Relaxed structures: ZrRhPdCu

In ZrRhPdCu, every Zr atom was replaced by Sc, Ti or Hf. Each began in the structure of ZrRhPdCu, and the atoms and the lattice relaxed within its symmetry.

ZrRhPdCu (Pmmm), relaxed in vdW-DF3-opt1 (Quantum ESPRESSO):
{"group": "Pmmm", "cell": {"a": 3.671, "b": 3.915, "c": 4.144}, "sites": [["Cu", "1g", 0, 0.5, 0.5], ["Pd", "1d", 0.5, 0, 0.5], ["Rh", "1f", 0.5, 0.5, 0], ["Zr", "1a", 0, 0, 0]]}

ZrRhPdCu (Pmmm), relaxed in r2SCAN+D3(BJ)-ATM (our DFT code):
{"group": "Pmmm", "cell": {"a": 3.665, "b": 3.921, "c": 4.16}, "sites": [["Cu", "1g", 0, 0.5, 0.5], ["Pd", "1d", 0.5, 0, 0.5], ["Rh", "1f", 0.5, 0.5, 0], ["Zr", "1a", 0, 0, 0]]}

ScRhPdCu (Pmmm), relaxed in PBEsol (our DFT code):
{"group": "Pmmm", "cell": {"a": 3.633, "b": 3.904, "c": 4.042}, "sites": [["Cu", "1g", 0, 0.5, 0.5], ["Pd", "1d", 0.5, 0, 0.5], ["Rh", "1f", 0.5, 0.5, 0], ["Sc", "1a", 0, 0, 0]]}

ScRhPdCu (Pmmm), relaxed in vdW-DF3-opt1 (Quantum ESPRESSO):
{"group": "Pmmm", "cell": {"a": 3.635, "b": 3.914, "c": 4.059}, "sites": [["Cu", "1g", 0, 0.5, 0.5], ["Pd", "1d", 0.5, 0, 0.5], ["Rh", "1f", 0.5, 0.5, 0], ["Sc", "1a", 0, 0, 0]]}

ScRhPdCu (Pmmm), relaxed in r2SCAN+D3(BJ)-ATM (our DFT code):
{"group": "Pmmm", "cell": {"a": 3.629, "b": 3.919, "c": 4.079}, "sites": [["Cu", "1g", 0, 0.5, 0.5], ["Pd", "1d", 0.5, 0, 0.5], ["Rh", "1f", 0.5, 0.5, 0], ["Sc", "1a", 0, 0, 0]]}

TiRhPdCu (Pmmm), relaxed in vdW-DF3-opt1 (Quantum ESPRESSO):
{"group": "Pmmm", "cell": {"a": 3.507, "b": 3.825, "c": 4.048}, "sites": [["Cu", "1g", 0, 0.5, 0.5], ["Pd", "1d", 0.5, 0, 0.5], ["Rh", "1f", 0.5, 0.5, 0], ["Ti", "1a", 0, 0, 0]]}

TiRhPdCu (Pmmm), relaxed in r2SCAN+D3(BJ)-ATM (our DFT code):
{"group": "Pmmm", "cell": {"a": 3.494, "b": 3.831, "c": 4.063}, "sites": [["Cu", "1g", 0, 0.5, 0.5], ["Pd", "1d", 0.5, 0, 0.5], ["Rh", "1f", 0.5, 0.5, 0], ["Ti", "1a", 0, 0, 0]]}

HfRhPdCu (Pmmm), relaxed in vdW-DF3-opt1 (Quantum ESPRESSO):
{"group": "Pmmm", "cell": {"a": 3.643, "b": 3.906, "c": 4.121}, "sites": [["Cu", "1g", 0, 0.5, 0.5], ["Hf", "1a", 0, 0, 0], ["Pd", "1d", 0.5, 0, 0.5], ["Rh", "1f", 0.5, 0.5, 0]]}

HfRhPdCu (Pmmm), relaxed in r2SCAN+D3(BJ)-ATM (our DFT code):
{"group": "Pmmm", "cell": {"a": 3.643, "b": 3.915, "c": 4.135}, "sites": [["Cu", "1g", 0, 0.5, 0.5], ["Hf", "1a", 0, 0, 0], ["Pd", "1d", 0.5, 0, 0.5], ["Rh", "1f", 0.5, 0.5, 0]]}

TiRhPdCu (Pmmm), held on the lattice of ZrRhPdCu, relaxed in r2SCAN (our DFT code):
{"group": "Pmmm", "cell": {"a": 3.672, "b": 3.931, "c": 4.171}, "sites": [["Cu", "1g", 0, 0.5, 0.5], ["Pd", "1d", 0.5, 0, 0.5], ["Rh", "1f", 0.5, 0.5, 0], ["Ti", "1a", 0, 0, 0]]}

TiRhPdCu (Pmmm), held on the lattice of ZrRhPdCu, relaxed in vdW-DF3-opt1 (Quantum ESPRESSO):
{"group": "Pmmm", "cell": {"a": 3.671, "b": 3.915, "c": 4.144}, "sites": [["Cu", "1g", 0, 0.5, 0.5], ["Pd", "1d", 0.5, 0, 0.5], ["Rh", "1f", 0.5, 0.5, 0], ["Ti", "1a", 0, 0, 0]]}

TiRhPdCu (Pmmm), held on the lattice of ZrRhPdCu, relaxed in r2SCAN+D3(BJ)-ATM (our DFT code):
{"group": "Pmmm", "cell": {"a": 3.665, "b": 3.921, "c": 4.16}, "sites": [["Cu", "1g", 0, 0.5, 0.5], ["Pd", "1d", 0.5, 0, 0.5], ["Rh", "1f", 0.5, 0.5, 0], ["Ti", "1a", 0, 0, 0]]}
